Relaxed structures: Co

The outermost plane of Co on both faces of a (0001) film of Co was replaced by Ni, Cu or Pd. The film has 5 atoms in its cell. They relaxed, at the in-plane lattice that an earlier step gave it.

A (0001) film of Co, about 10 Å thick, with Ni for the outermost Co, spin-polarized, relaxed in PBEsol (GPAW):
5
Lattice="2.4512 0 0 -1.2256 2.1228 0 0 0 20.8505" pbc="T T F"
Ni 0 0 6.46
Co 1.226 0.708 8.426
Co 0 0 10.425
Co 0 1.415 12.424
Ni 0 0 14.39

A (0001) film of Co, about 10 Å thick, with Cu for the outermost Co, spin-polarized, relaxed in PBEsol (GPAW):
5
Lattice="2.4512 0 0 -1.2256 2.1228 0 0 0 20.8505" pbc="T T F"
Cu 0 0 6.353
Co 1.226 0.708 8.442
Co 0 0 10.425
Co 0 1.415 12.409
Cu 0 0 14.498

A (0001) film of Co, about 10 Å thick, with Pd for the outermost Co, spin-polarized, relaxed in PBEsol (GPAW):
5
Lattice="2.4512 0 0 -1.2256 2.1228 0 0 0 20.8505" pbc="T T F"
Pd 0 0 6.207
Co 1.226 0.708 8.435
Co 0 0 10.425
Co 0 1.415 12.415
Pd 0 0 14.643
